Relaxed structures: Co3Ni2

Films of Co3Ni2 with (001) faces were cut to different thicknesses. Each has the bulk's composition, and bare surfaces. Indices refer to the conventional cell of the ordered crystal (C2/m). On the cubic axes of the simpler crystal in which Co and Ni aren't told apart, (001) is of the type {210}. The in-plane lattice was held at the bulk's, and all atoms relaxed.

The (001) surface of Co3Ni2 (C2/m), 3.9 Å film, spin-polarized, relaxed in PBEsol (Quantum ESPRESSO):
5
Lattice="4.2243 0.0006 0 -1.4331 3.1702 0 0 0 16.0914" pbc="T T F"
Ni 0.635 0.287 6.583
Co 1.341 2.515 7.335
Co 3.48 1.573 8.046
Co 1.396 0.631 8.756
Ni 2.101 2.859 9.508

The (001) surface of Co3Ni2 (C2/m), 7.7 Å film, spin-polarized, relaxed in PBEsol (Quantum ESPRESSO):
10
Lattice="4.2243 0.0006 0 -1.4331 3.1702 0 0 0 19.966" pbc="T T F"
Ni 0.661 0.299 6.591
Co 1.354 2.521 7.314
Co 3.462 1.565 8.029
Co 1.395 0.631 8.797
Ni 2.064 2.842 9.599
Ni -0.071 1.877 10.367
Co 2.031 0.918 11.169
Co 2.755 3.155 11.937
Co 0.638 2.198 12.652
Ni 2.764 1.25 13.375

The (001) surface of Co3Ni2 (C2/m), 11.6 Å film, spin-polarized, relaxed in PBEsol (Quantum ESPRESSO):
15
Lattice="4.2243 0.0006 0 -1.4331 3.1702 0 0 0 23.8405" pbc="T T F"
Ni 0.663 0.3 6.581
Co 1.353 2.521 7.308
Co 3.462 1.565 8.017
Co 1.393 0.63 8.795
Ni 2.058 2.839 9.592
Ni -0.071 1.877 10.369
Co 2.04 0.922 11.155
Co 2.737 3.146 11.92
Co 0.642 2.199 12.686
Ni 2.753 1.244 13.472
Ni 0.624 0.282 14.248
Co 1.289 2.492 15.045
Co 3.444 1.557 15.824
Co 1.329 0.601 16.533
Ni 2.019 2.822 17.26
